Relaxed structures: Ti4NbRu5

Films of Ti4NbRu5 with (110) faces were cut to different thicknesses. Each has the bulk's composition, and bare surfaces. The in-plane lattice was held at the bulk's, and all atoms relaxed.

Ti4NbRu5 (P4/mmm), relaxed in PBEsol:
{"group": "P4/mmm", "cell": {"a": 3.052, "c": 15.431}, "sites": [["Nb", "1a", 0, 0, 0], ["Ru", "1d", 0.5, 0.5, 0.5], ["Ru", "2h", 0.5, 0.5, 0.1076], ["Ru", "2h", 0.5, 0.5, 0.3026], ["Ti", "2g", 0, 0, 0.205], ["Ti", "2g", 0, 0, 0.4018]]}

The (110) surface of Ti4NbRu5 (P4/mmm), 4.3 Å film, relaxed in r2SCAN:
20
Lattice="15.5188 0 0 0 4.3465 0 0 0 15.1629" pbc="T T F"
Nb 0 2.173 6.472
Ti 3.158 2.173 6.536
Ti 6.223 2.173 6.543
Ti 9.296 2.173 6.543
Ti 12.36 2.173 6.536
Ru 1.551 0 6.642
Ru 4.659 0 6.638
Ru 7.759 0 6.64
Ru 10.86 0 6.638
Ru 13.968 0 6.642
Ru 1.551 2.173 8.521
Ru 4.659 2.173 8.525
Ru 7.759 2.173 8.523
Ru 10.86 2.173 8.525
Ru 13.968 2.173 8.521
Ti 3.158 0 8.627
Ti 6.223 0 8.62
Ti 9.296 0 8.62
Ti 12.36 0 8.627
Nb 0 0 8.691

The (110) surface of Ti4NbRu5 (P4/mmm), 4.3 Å film, relaxed in PBEsol:
20
Lattice="15.4305 0 0 0 4.316 0 0 0 15.1629" pbc="T T F"
Nb 0 2.158 6.478
Ti 3.142 2.158 6.539
Ti 6.187 2.158 6.547
Ti 9.243 2.158 6.547
Ti 12.289 2.158 6.539
Ru 1.548 0 6.649
Ru 4.634 0 6.645
Ru 7.715 0 6.647
Ru 10.796 0 6.645
Ru 13.883 0 6.649
Ru 1.548 2.158 8.514
Ru 4.634 2.158 8.518
Ru 7.715 2.158 8.516
Ru 10.796 2.158 8.518
Ru 13.883 2.158 8.514
Ti 3.142 0 8.624
Ti 6.187 0 8.616
Ti 9.243 0 8.616
Ti 12.289 0 8.624
Nb 0 0 8.685

The (110) surface of Ti4NbRu5 (P4/mmm), 6.5 Å film, relaxed in r2SCAN:
30
Lattice="15.5188 0 0 0 4.3465 0 0 0 17.3259" pbc="T T F"
Nb 0 2.173 6.361
Ti 3.132 2.173 6.479
Ti 6.216 2.173 6.517
Ti 9.303 2.173 6.517
Ti 12.387 2.173 6.479
Ru 1.567 0 6.613
Ru 4.661 0 6.62
Ru 7.759 0 6.624
Ru 10.858 0 6.62
Ru 13.952 0 6.613
Nb 0 0 8.663
Ti 3.152 0 8.663
Ti 6.216 0 8.663
Ti 9.303 0 8.663
Ti 12.367 0 8.663
Ru 1.553 2.173 8.663
Ru 4.65 2.173 8.663
Ru 7.759 2.173 8.663
Ru 10.868 2.173 8.663
Ru 13.965 2.173 8.663
Ru 1.567 0 10.713
Ru 4.661 0 10.706
Ru 7.759 0 10.702
Ru 10.858 0 10.706
Ru 13.952 0 10.713
Ti 3.132 2.173 10.847
Ti 6.216 2.173 10.809
Ti 9.303 2.173 10.809
Ti 12.387 2.173 10.847
Nb 0 2.173 10.965

The (110) surface of Ti4NbRu5 (P4/mmm), 6.5 Å film, relaxed in PBEsol:
30
Lattice="15.4305 0 0 0 4.316 0 0 0 17.3259" pbc="T T F"
Nb 0 2.158 6.391
Ti 3.119 2.158 6.488
Ti 6.182 2.158 6.527
Ti 9.248 2.158 6.527
Ti 12.312 2.158 6.488
Ru 1.56 0 6.619
Ru 4.633 0 6.631
Ru 7.715 0 6.637
Ru 10.797 0 6.631
Ru 13.87 0 6.619
Nb 0 0 8.663
Ti 3.136 0 8.663
Ti 6.181 0 8.663
Ti 9.249 0 8.663
Ti 12.294 0 8.663
Ru 1.553 2.158 8.663
Ru 4.626 2.158 8.663
Ru 7.715 2.158 8.663
Ru 10.804 2.158 8.663
Ru 13.878 2.158 8.663
Ru 1.56 0 10.707
Ru 4.633 0 10.694
Ru 7.715 0 10.689
Ru 10.797 0 10.694
Ru 13.87 0 10.707
Ti 3.119 2.158 10.838
Ti 6.182 2.158 10.799
Ti 9.248 2.158 10.799
Ti 12.312 2.158 10.838
Nb 0 2.158 10.935

The (110) surface of Ti4NbRu5 (P4/mmm), 8.7 Å film, relaxed in r2SCAN:
40
Lattice="15.5188 0 0 0 4.3465 0 0 0 19.4888" pbc="T T F"
Nb 0 2.173 6.306
Ti 3.136 2.173 6.449
Ti 12.383 2.173 6.449
Ti 6.22 2.173 6.493
Ti 9.298 2.173 6.493
Ru 1.564 0 6.614
Ru 4.661 0 6.638
Ru 7.759 0 6.646
Ru 10.858 0 6.638
Ru 13.955 0 6.614
Nb 0 0 8.597
Ti 3.163 0 8.624
Ti 6.221 0 8.633
Ti 9.297 0 8.633
Ti 12.356 0 8.624
Ru 1.567 2.173 8.634
Ru 13.952 2.173 8.634
Ru 4.656 2.173 8.662
Ru 7.759 2.173 8.666
Ru 10.863 2.173 8.662
Ru 4.656 0 10.827
Ru 7.759 0 10.823
Ru 10.863 0 10.827
Ru 1.567 0 10.854
Ru 13.952 0 10.854
Nb 0 2.173 10.892
Ti 3.163 2.173 10.864
Ti 6.221 2.173 10.856
Ti 9.297 2.173 10.856
Ti 12.356 2.173 10.864
Ru 7.759 2.173 12.843
Ru 1.564 2.173 12.875
Ru 4.661 2.173 12.851
Ru 10.858 2.173 12.851
Ru 13.955 2.173 12.875
Ti 3.136 0 13.04
Ti 6.22 0 12.996
Ti 9.298 0 12.996
Ti 12.383 0 13.04
Nb 0 0 13.183

The (110) surface of Ti4NbRu5 (P4/mmm), 8.7 Å film, relaxed in PBEsol:
40
Lattice="15.4305 0 0 0 4.316 0 0 0 19.4888" pbc="T T F"
Nb 0 2.158 6.346
Ti 3.117 2.158 6.47
Ti 6.185 2.158 6.514
Ti 9.246 2.158 6.514
Ti 12.314 2.158 6.47
Ru 1.558 0 6.624
Ru 13.872 0 6.624
Ru 4.634 0 6.653
Ru 7.715 0 6.661
Ru 10.796 0 6.653
Nb 0 0 8.611
Ti 3.145 0 8.634
Ti 6.186 0 8.642
Ti 9.244 0 8.642
Ti 12.286 0 8.634
Ru 1.567 2.158 8.64
Ru 13.864 2.158 8.64
Ru 4.632 2.158 8.668
Ru 7.715 2.158 8.672
Ru 10.799 2.158 8.668
Ru 1.567 0 10.849
Ru 4.632 0 10.82
Ru 7.715 0 10.817
Ru 10.799 0 10.82
Ru 13.864 0 10.849
Ti 6.186 2.158 10.847
Ti 9.244 2.158 10.847
Nb 0 2.158 10.878
Ti 3.145 2.158 10.854
Ti 12.286 2.158 10.854
Ru 4.634 2.158 12.836
Ru 7.715 2.158 12.828
Ru 10.796 2.158 12.836
Ru 1.558 2.158 12.864
Ru 13.872 2.158 12.864
Ti 3.117 0 13.019
Ti 6.185 0 12.975
Ti 9.246 0 12.975
Ti 12.314 0 13.019
Nb 0 0 13.143
